Relaxed structures: HfWMn4

A uniaxial stress strained HfWMn4 along [111]. Positive strain is tensile. The atoms and the rest of the lattice relaxed, so that the only stress is the imposed one.

HfWMn4 (F-43m), +1.5% uniaxial strain along [111], relaxed in r2SCAN (VASP):
{"group": "R3m", "cell": {"a": 4.76, "c": 11.89}, "sites": [["Hf", "3a", 0, 0, 0.9999], ["Mn", "3a", 0, 0, 0.6267], ["Mn", "9b", 0.1673, 0.3347, 0.4582], ["W", "3a", 0, 0, 0.2486]]}

HfWMn4 (F-43m), +1.5% uniaxial strain along [111], relaxed in PBEsol (VASP):
{"group": "R3m", "cell": {"a": 4.738, "c": 11.835}, "sites": [["Hf", "3a", 0, 0, 0.0001], ["Mn", "3a", 0, 0, 0.3736], ["Mn", "9b", 0.0015, 0.5008, 0.8751], ["W", "3a", 0, 0, 0.7509]]}

HfWMn4 (F-43m), +3% uniaxial strain along [111], relaxed in r2SCAN (VASP):
{"group": "R3m", "cell": {"a": 4.737, "c": 12.066}, "sites": [["Hf", "3a", 0, 0, 0.0003], ["Mn", "3a", 0, 0, 0.3721], ["Mn", "9b", 0.0003, 0.5001, 0.8748], ["W", "3a", 0, 0, 0.7533]]}

HfWMn4 (F-43m), +3% uniaxial strain along [111], relaxed in PBEsol (VASP):
{"group": "R3m", "cell": {"a": 4.716, "c": 12.01}, "sites": [["Hf", "3a", 0, 0, 0.9998], ["Mn", "3a", 0, 0, 0.6271], ["Mn", "9b", 0.1671, 0.3341, 0.4584], ["W", "3a", 0, 0, 0.2478]]}

HfWMn4 (F-43m), +4.5% uniaxial strain along [111], relaxed in r2SCAN (VASP):
{"group": "R3m", "cell": {"a": 4.715, "c": 12.241}, "sites": [["Hf", "3a", 0, 0, 0.0006], ["Mn", "3a", 0, 0, 0.3706], ["Mn", "9b", 0.1672, 0.3344, 0.2076], ["W", "3a", 0, 0, 0.7559]]}

HfWMn4 (F-43m), +4.5% uniaxial strain along [111], relaxed in PBEsol (VASP):
{"group": "R3m", "cell": {"a": 4.694, "c": 12.185}, "sites": [["Hf", "3a", 0, 0, 0.0004], ["Mn", "3a", 0, 0, 0.3719], ["Mn", "9b", 0.1668, 0.3335, 0.2079], ["W", "3a", 0, 0, 0.7541]]}

HfWMn4 (F-43m), +4.5% uniaxial strain along [111], other dimensions held, relaxed in r2SCAN (VASP):
{"group": "R3m", "cell": {"a": 4.782, "c": 12.241}, "sites": [["Hf", "3a", 0, 0, 0.0006], ["Mn", "3a", 0, 0, 0.3708], ["Mn", "9b", 0.167, 0.3339, 0.2079], ["W", "3a", 0, 0, 0.755]]}

HfWMn4 (F-43m), +4.5% uniaxial strain along [111], other dimensions held, relaxed in PBEsol (VASP):
{"group": "R3m", "cell": {"a": 4.76, "c": 12.185}, "sites": [["Hf", "3a", 0, 0, 0.0003], ["Mn", "3a", 0, 0, 0.3722], ["Mn", "9b", 0.0005, 0.5002, 0.8747], ["W", "3a", 0, 0, 0.7533]]}
